Crystal record: KLiTa2O6 (Cmmm)

The starting structure is that of LiTaO3 (P4/mbm), with 1/2 of the Li replaced by K in one ordered arrangement.

How was it computed?
Structure relaxed by PBEsol in the program VASP. Also run on that structure: the hybrid HSE06@PBE (GPAW). Relaxed separately: the machine-learned potential SevenNet-l3i5.

Computing times, on virtual CPUs of a shared server
Method | k-points | One run
PBEsol (VASP) | 5×5×7 | not given
TPSS (VASP) | 5×5×7 | not given
HSE06@PBE (GPAW) | 3×3×4 | 2.5 min on 4 CPUs
SevenNet-l3i5 | n/a | 1 s on 1 CPU
One run is the wall time to compute the 10-atom cell from scratch, at fixed geometry with those k-points, plus any analysis of its bands, orbitals and charges, which differs between methods.

A machine-learned potential finds that this structure, once disturbed, distorts and gains at least 35 meV per atom.

Where are the atoms?
The crystal is orthorhombic (Cmmm). Its primitive cell in POSCAR format:
KLiTa2O6
1.0
3.9313 -3.9607 0
3.9313 3.9607 0
0 0 3.9632
Li O K Ta
1 6 1 2
Direct
0.5 0.5 0.5
0 0.5 0.5
0.7717 0.2283 0
0.7221 0.7221 0
0.5 0 0.5
0.2779 0.2779 0
0.2283 0.7717 0
0 0 0.5
0 0.5 0
0.5 0 0

Ta has 6 O at 1.97 to 1.99 Å.

What does the calculation predict?
Property | Method and value
Band gap (eV) | PBEsol gives 2.16, HSE06@PBE gives 4.01
Formation energy (eV/atom) | PBEsol gives −2.700, SevenNet-l3i5 gives −2.615
Volume per atom (Å³) | PBEsol gives 12.34, SevenNet-l3i5 gives 12.71
Bulk modulus (GPa) | SevenNet-l3i5 gives 136
Harmonic-mean electron mass (m_e) | PBEsol gives 0.392
Highest TO phonon at Γ (cm⁻¹) | PBEsol gives 915, SevenNet-l3i5 gives 876

In PBEsol the gap is indirect; the valence edge is mainly O p; the conduction edge is mainly Ta d.

What is known of its stability?
At 0 K, PBEsol finds it unstable, with imaginary vibration at the zone centre (down to 205i cm⁻¹).